Relaxed structures: Zn5Cu4

Hydrostatic pressure was applied to Zn5Cu4. The atoms and the lattice relaxed at each pressure.

Zn5Cu4 (I4/mmm), relaxed in r2SCAN+D3(BJ):
{"group": "I4/mmm", "cell": {"a": 8.055, "c": 3.419}, "sites": [["Cu", "8h", 0.1671, 0.1671, 0.5], ["Zn", "2a", 0, 0, 0], ["Zn", "8i", 0, 0.3278, 0]]}

Zn5Cu4 (I4/mmm), relaxed in HSEsol:
{"group": "I4/mmm", "cell": {"a": 8.167, "c": 3.419}, "sites": [["Cu", "8h", 0.1672, 0.1672, 0.5], ["Zn", "2a", 0, 0, 0], ["Zn", "8i", 0, 0.3268, 0]]}

Zn5Cu4 (I4/mmm), at 4 GPa, relaxed in r2SCAN:
{"group": "I4/mmm", "cell": {"a": 8.045, "c": 3.41}, "sites": [["Cu", "8h", 0.167, 0.167, 0.5], ["Zn", "2a", 0, 0, 0], ["Zn", "8i", 0, 0.3279, 0]]}

Zn5Cu4 (I4/mmm), at 4 GPa, relaxed in PBEsol:
{"group": "I4/mmm", "cell": {"a": 7.929, "c": 3.469}, "sites": [["Cu", "8h", 0.167, 0.167, 0.5], ["Zn", "2a", 0, 0, 0], ["Zn", "8i", 0, 0.3281, 0]]}

Zn5Cu4 (I4/mmm), at 4 GPa, relaxed in r2SCAN+D3(BJ):
{"group": "I4/mmm", "cell": {"a": 7.977, "c": 3.393}, "sites": [["Cu", "8h", 0.167, 0.167, 0.5], ["Zn", "2a", 0, 0, 0], ["Zn", "8i", 0, 0.3282, 0]]}

Zn5Cu4 (I4/mmm), at 4 GPa, relaxed in HSEsol:
{"group": "I4/mmm", "cell": {"a": 8.075, "c": 3.392}, "sites": [["Cu", "8h", 0.1671, 0.1671, 0.5], ["Zn", "2a", 0, 0, 0], ["Zn", "8i", 0, 0.3274, 0]]}

Zn5Cu4 (I4/mmm), at 8 GPa, relaxed in r2SCAN:
{"group": "I4/mmm", "cell": {"a": 7.97, "c": 3.388}, "sites": [["Cu", "8h", 0.1669, 0.1669, 0.5], ["Zn", "2a", 0, 0, 0], ["Zn", "8i", 0, 0.3282, 0]]}

Zn5Cu4 (I4/mmm), at 8 GPa, relaxed in PBEsol:
{"group": "I4/mmm", "cell": {"a": 7.858, "c": 3.444}, "sites": [["Cu", "8h", 0.1669, 0.1669, 0.5], ["Zn", "2a", 0, 0, 0], ["Zn", "8i", 0, 0.3285, 0]]}

Zn5Cu4 (I4/mmm), at 8 GPa, relaxed in r2SCAN+D3(BJ):
{"group": "I4/mmm", "cell": {"a": 7.908, "c": 3.37}, "sites": [["Cu", "8h", 0.1669, 0.1669, 0.5], ["Zn", "2a", 0, 0, 0], ["Zn", "8i", 0, 0.3286, 0]]}

Zn5Cu4 (I4/mmm), at 8 GPa, relaxed in HSEsol:
{"group": "I4/mmm", "cell": {"a": 7.996, "c": 3.367}, "sites": [["Cu", "8h", 0.1671, 0.1671, 0.5], ["Zn", "2a", 0, 0, 0], ["Zn", "8i", 0, 0.3278, 0]]}

Zn5Cu4 (I4/mmm), at 12 GPa, relaxed in r2SCAN:
{"group": "I4/mmm", "cell": {"a": 7.861, "c": 3.402}, "sites": [["Cu", "8h", 0.1669, 0.1669, 0.5], ["Zn", "2a", 0, 0, 0], ["Zn", "8i", 0, 0.3286, 0]]}

Zn5Cu4 (I4/mmm), at 12 GPa, relaxed in PBEsol:
{"group": "I4/mmm", "cell": {"a": 7.799, "c": 3.419}, "sites": [["Cu", "8h", 0.1669, 0.1669, 0.5], ["Zn", "2a", 0, 0, 0], ["Zn", "8i", 0, 0.3288, 0]]}

Zn5Cu4 (I4/mmm), at 12 GPa, relaxed in r2SCAN+D3(BJ):
{"group": "I4/mmm", "cell": {"a": 7.846, "c": 3.35}, "sites": [["Cu", "8h", 0.1669, 0.1669, 0.5], ["Zn", "2a", 0, 0, 0], ["Zn", "8i", 0, 0.3288, 0]]}

Zn5Cu4 (I4/mmm), at 12 GPa, relaxed in HSEsol:
{"group": "I4/mmm", "cell": {"a": 7.926, "c": 3.346}, "sites": [["Cu", "8h", 0.167, 0.167, 0.5], ["Zn", "2a", 0, 0, 0], ["Zn", "8i", 0, 0.3282, 0]]}

Zn5Cu4 (I4/mmm), at 16 GPa, relaxed in r2SCAN:
{"group": "I4/mmm", "cell": {"a": 7.784, "c": 3.398}, "sites": [["Cu", "8h", 0.1669, 0.1669, 0.5], ["Zn", "2a", 0, 0, 0], ["Zn", "8i", 0, 0.3289, 0]]}

Zn5Cu4 (I4/mmm), at 16 GPa, relaxed in PBEsol:
{"group": "I4/mmm", "cell": {"a": 7.739, "c": 3.403}, "sites": [["Cu", "8h", 0.1669, 0.1669, 0.5], ["Zn", "2a", 0, 0, 0], ["Zn", "8i", 0, 0.329, 0]]}

Zn5Cu4 (I4/mmm), at 16 GPa, relaxed in r2SCAN+D3(BJ):
{"group": "I4/mmm", "cell": {"a": 7.736, "c": 3.378}, "sites": [["Cu", "8h", 0.1669, 0.1669, 0.5], ["Zn", "2a", 0, 0, 0], ["Zn", "8i", 0, 0.3292, 0]]}

Zn5Cu4 (I4/mmm), at 16 GPa, relaxed in HSE06:
{"group": "I4/mmm", "cell": {"a": 7.953, "c": 3.357}, "sites": [["Cu", "8h", 0.167, 0.167, 0.5], ["Zn", "2a", 0, 0, 0], ["Zn", "8i", 0, 0.3283, 0]]}

Zn5Cu4 (I4/mmm), at 16 GPa, relaxed in HSEsol:
{"group": "I4/mmm", "cell": {"a": 7.865, "c": 3.326}, "sites": [["Cu", "8h", 0.167, 0.167, 0.5], ["Zn", "2a", 0, 0, 0], ["Zn", "8i", 0, 0.3285, 0]]}
